Magnetic moments of Na2CrGeO5 (P21212)

The starting structure is that of Na2TiSiO5 (P4/nmm), with Ti replaced by Cr, and Si replaced by Ge.

VASP relaxed the atoms and the lattice in PBE+U, with PBE PAW potentials (O, Na_pv, Cr_pv, Ge_d), a 520 eV cutoff, Gaussian smearing of 0.05 eV, U = 3.7 eV on Cr d and 4×4×4 k-points along the computed cell's own vectors. r2SCAN was run once at that geometry, with no U, from the same starting spins. Its potential for Cr has the 3p shell in the core. The spins are collinear and spin–orbit coupling is left out, so no moment has an orbital part. An atom's moment is the part within a sphere round it, so the atoms' moments needn't add up to the cell's. In a test, such moments on V to Ni lay typically 0.2 to 0.4 μB from measured ordered moments. In a test, a search of spin orders like the one below ended with antiparallel spins for three in four known antiferromagnets, and with parallel ones for seven in eight ferromagnets.

Computing times, on virtual CPUs of a shared Intel Xeon server
Method | k-points | Work | Runs | Total CPU time
PBE+U (VASP) | 4×4×4 | 1 cell of 18 atoms, relaxed | 18 | 5.2 h
r2SCAN (VASP) | 4×4×4 | 1 cell of 18 atoms, fixed geometry | 1 | 42 min
A total includes any relaxation, mostly from another method's geometry, and further runs for band edges, spin states, other properties or references, whose cells and meshes can differ.

The PBE+U formation energy is against the pure elements, each relaxed by the same method but with no U on Cr. It includes the fitted corrections of Wang et al. (2021) that the Materials Project uses: −0.687 eV for each O and −1.999 eV for each Cr. In a test on known compounds, such values lay typically 0.05 eV per atom from measured enthalpies, and over 0.18 in one case of ten. It doesn't show whether the crystal is stable against other compounds.

Net spin moment of the 18-atom cell: PBE+U gives 4.00 μB, r2SCAN gives 4.00 μB
Formation energy: PBE+U gives −2.061 eV/atom
Volume: PBE+U gives 12.92 Å³ per atom

In PBE+U the state given has parallel spins, and a gap at the computed k-points. Its spins started with sizes of 4 μB on Cr. The crystal was first relaxed from a start with parallel spins, and one other pattern of signs was then tried at that geometry. The first state was taken further. The other had antiparallel spins that cancel, and lay 36 meV per atom of Cr above it. An order that wasn't tried may lie lower. While the symmetry was kept, the lowest of these states had partly filled d levels and no gap. So it was relaxed again with no symmetry, which lets the d orbitals fill otherwise. That lowered it by 28 meV per atom, and gave the structure and values here. The orders weren't compared again. Any distortions of under 0.02 Å were then averaged out. The crystal started in the space group P4/nmm and ended in P21212. That change may belong to this one state at 0 K, and need not be seen in a sample.

The crystal is orthorhombic, P21212 (No. 18), with a = 6.496 Å, b = 6.818 Å, c = 5.252 Å. These and the sites are of the conventional cell, and the computed one has 18 atoms.

Element | Site | Position | Spin moment in PBE+U (μB) | Spin moment in r2SCAN (μB)
O | 2a | 0, 0, 0.7414 | −0.10 | −0.07
O | 4c | 0.0002, 0.2867, 0.3164 | −0.01 | 0.00
O | 4c | 0.2790, 0, 0.2894 | −0.02 | −0.01
Na | 4c | 0.2637, 0.2617, 0.0156 | 0.00 | 0.00
Cr | 2a | 0, 0, 0.4174 | 2.11 | 2.01
Ge | 2b | 1/2, 0, 0.4941 | 0.01 | 0.02